Tetragonal Pt4Pd6LiCu from first principles

Pt4Pd6LiCu was modelled from Pt2Pd3Cu (P4/mmm) by replacing 50% of the Cu by Li in an ordered pattern.

We optimised the atoms and lattice with plane-wave r2SCAN in our DFT code, keeping the symmetry. For comparison we relaxed it with the hybrid HSE06 (our DFT code) and PBEsol (our DFT code).

Computing times, on virtual CPUs of a shared AMD EPYC server
Method | k-points | One run
r2SCAN (our DFT code) | 8×8×8 | 2.1 min on 1 CPU
PBEsol (our DFT code) | 8×8×8 | 74 s on 1 CPU
r2SCAN+SOC (our DFT code) | 8×8×8 | 1.8 min on 4 CPUs
HSE06 (our DFT code) | 8×8×8 | 2.4 min on 16 CPUs
PBEsol+DMFT (w2dynamics) | 10×10×10 | not given
One run is the wall time to compute the 12-atom cell from scratch, at fixed geometry with those k-points, plus any analysis of its bands, orbitals and charges, which differs between methods. DMFT's k-points and times are for primitive cells, which can have fewer atoms, and one run covers its bands and all the iterations of its loop.

HSE06 tends to make a metal's bands too wide and its moments too large, so a GGA is often nearer to measurement. The density of states is a broadened average over interpolated bands, and can be 20% or more from the value at the Fermi level itself.

The crystal is tetragonal (I4/mmm). Its primitive cell in fractional coordinates:
a, b, c = 3.908, 3.908, 11.666 Å; α, β, γ = 99.64°, 99.64°, 90°
Li 0.25 0.75 0.5
Cu 0.75 0.25 0.5
Pd 0 0 0
Pd 0.5 0.5 0
Pd 0.1747 0.1747 0.3494
Pd 0.6747 0.6747 0.3494
Pd 0.3253 0.3253 0.6506
Pd 0.8253 0.8253 0.6506
Pt 0.0862 0.5862 0.1724
Pt 0.587 0.087 0.1739
Pt 0.4138 0.9138 0.8276
Pt 0.913 0.413 0.8261

At 0 K, r2SCAN finds no imaginary vibration at the zone centre. Its r2SCAN energy of mixing from Pt2Pd3Cu and Pt2Pd3Li in the P4/mmm structure is −10 meV/atom.

Formation energy (eV/atom): r2SCAN gives −0.109, HSE06 gives −0.141, PBEsol gives −0.097
Volume per atom (Å³): r2SCAN gives 14.43, HSE06 gives 14.44, PBEsol gives 14.13
Bulk modulus (GPa): PBEsol gives 196
Density of states within 0.4 eV of E_F (states/eV per atom): r2SCAN gives 1.21, HSE06 gives 0.84, PBEsol gives 1.27
Shear modulus (GPa): PBEsol gives 64
Debye temperature from elasticity (K): PBEsol gives 290

It has no band gap in r2SCAN, and the states at the Fermi level are mainly Pd d and Pt d. It has none in HSE06 either. Local-orbital vdW-DF2 in the program SIESTA disagrees on the volume per atom, giving 16.49 Å³. Dynamical mean-field theory (PBEsol+DMFT in w2dynamics; U = 5.1 eV and J = 0.7 eV on Pd d) describes the paramagnet at 600 K. Such results depend on U and J. The paramagnet is a Fermi liquid. It has a mass enhancement of 1.1 and no large unscreened d moment.